Relaxed structures: NbSnTe4

Biaxial strain was applied to NbSnTe4 in the (0001) plane. Positive strain is tensile. The atoms and the rest of the lattice relaxed, so that the only stress is the imposed one.

NbSnTe4 (P3m1), relaxed in rVV10:
{"group": "P3m1", "cell": {"a": 3.959, "c": 13.803}, "sites": [["Nb", "1c", "2/3", "1/3", 0.6268], ["Sn", "1a", 0, 0, 0.1238], ["Te", "1a", 0, 0, 0.7537], ["Te", "1b", "1/3", "2/3", 0.4992], ["Te", "1b", "1/3", "2/3", 0.9853], ["Te", "1c", "2/3", "1/3", 0.2613]]}

NbSnTe4 (P3m1), -0.75% biaxial strain in the (0001) plane, relaxed in rVV10:
{"group": "P3m1", "cell": {"a": 3.929, "c": 13.886}, "sites": [["Nb", "1c", "2/3", "1/3", 0.6262], ["Sn", "1a", 0, 0, 0.1243], ["Te", "1a", 0, 0, 0.7532], ["Te", "1b", "1/3", "2/3", 0.4985], ["Te", "1b", "1/3", "2/3", 0.9854], ["Te", "1c", "2/3", "1/3", 0.2625]]}

NbSnTe4 (P3m1), +0.75% biaxial strain in the (0001) plane, relaxed in rVV10:
{"group": "P3m1", "cell": {"a": 3.989, "c": 13.697}, "sites": [["Nb", "1c", "2/3", "1/3", 0.6271], ["Sn", "1a", 0, 0, 0.1235], ["Te", "1a", 0, 0, 0.754], ["Te", "1b", "1/3", "2/3", 0.4994], ["Te", "1b", "1/3", "2/3", 0.9852], ["Te", "1c", "2/3", "1/3", 0.2609]]}

NbSnTe4 (P3m1), +1.5% biaxial strain in the (0001) plane, relaxed in rVV10:
{"group": "P3m1", "cell": {"a": 4.018, "c": 13.578}, "sites": [["Nb", "1c", "2/3", "1/3", 0.6274], ["Sn", "1a", 0, 0, 0.1233], ["Te", "1a", 0, 0, 0.7544], ["Te", "1b", "1/3", "2/3", 0.4996], ["Te", "1b", "1/3", "2/3", 0.9847], ["Te", "1c", "2/3", "1/3", 0.2606]]}

NbSnTe4 (P3m1), +1.5% biaxial strain in the (0001) plane, other dimensions held, relaxed in rVV10:
{"group": "P3m1", "cell": {"a": 4.018, "c": 13.796}, "sites": [["Nb", "1c", "2/3", "1/3", 0.6271], ["Sn", "1a", 0, 0, 0.1234], ["Te", "1a", 0, 0, 0.7525], ["Te", "1b", "1/3", "2/3", 0.5011], ["Te", "1b", "1/3", "2/3", 0.9868], ["Te", "1c", "2/3", "1/3", 0.2591]]}
